Crystal record: Na2MgSnSSe3 (Cm)

This crystal was derived from Ag2HgSnSSe3 (Cm) by replacing Ag by Na, then replacing Hg by Mg.

We optimised the atoms and lattice with plane-wave PBEsol in VASP, keeping the symmetry. For comparison we relaxed it with the hybrid HSE06 (VASP) and the machine-learned potential PET-OMAD-S.

Computing times, on virtual CPUs of a shared Intel Xeon server
Method | k-points | One run
PBEsol (VASP) | 5×5×4 | 1.8 min on 1 CPU
MS0 (VASP) | 5×5×4 | 4.5 min on 2 CPUs
HSE06 (VASP) | 3×3×3 | 2.9 min on 12 CPUs
PET-OMAD-S | n/a | under 1 s on 1 CPU
One run is the wall time to compute the 8-atom cell from scratch, at fixed geometry with those k-points, plus any analysis of its bands, orbitals and charges, which differs between methods. Semilocal runs correct the energies, forces and stresses of HSE06 (VASP) for a coarse k-mesh, and a single run's time leaves them out.

An atom moved by 0.8 Å as the cell relaxed, so its bonds may not be those that it was built with. The cell's proportions changed by 28% as it relaxed. The formation energy's elemental references include the S8 molecule. The HSE06 k-mesh is coarse, which can put its gap about 0.05 eV off.

The crystal is monoclinic (Cm). Its primitive cell in POSCAR format:
Na2MgSnSSe3
1.0
4.0645 -4.125 0.0242
4.0645 4.125 0.0242
-4.0112 0 6.7972
S Se Na Sn Mg
1 3 2 1 1
Direct
0.1371 0.1371 0.2776
0.6409 0.6409 0.2616
0.8572 0.3528 0.7082
0.3528 0.8572 0.7082
0.7603 0.2334 0.9979
0.2334 0.7603 0.9979
0.0003 0.0003 0.4883
0.4868 0.4868 0.4822

Property | Method and value
Band gap (eV) | PBEsol gives 0.95, HSE06 gives 2.05
Formation energy (eV/atom) | PBEsol gives −0.851, HSE06 gives −1.001, PET-OMAD-S gives −0.855
Volume per atom (Å³) | PBEsol gives 28.59, HSE06 gives 28.90, PET-OMAD-S gives 28.63
Bulk modulus (GPa) | PBEsol gives 31, PET-OMAD-S gives 29
Harmonic-mean electron mass (m_e) | PBEsol gives 0.243, HSE06 gives 0.279

In PBEsol the gap is indirect; the valence edge is mainly Se p.

At 0 K, PBEsol finds no imaginary vibration at the zone centre.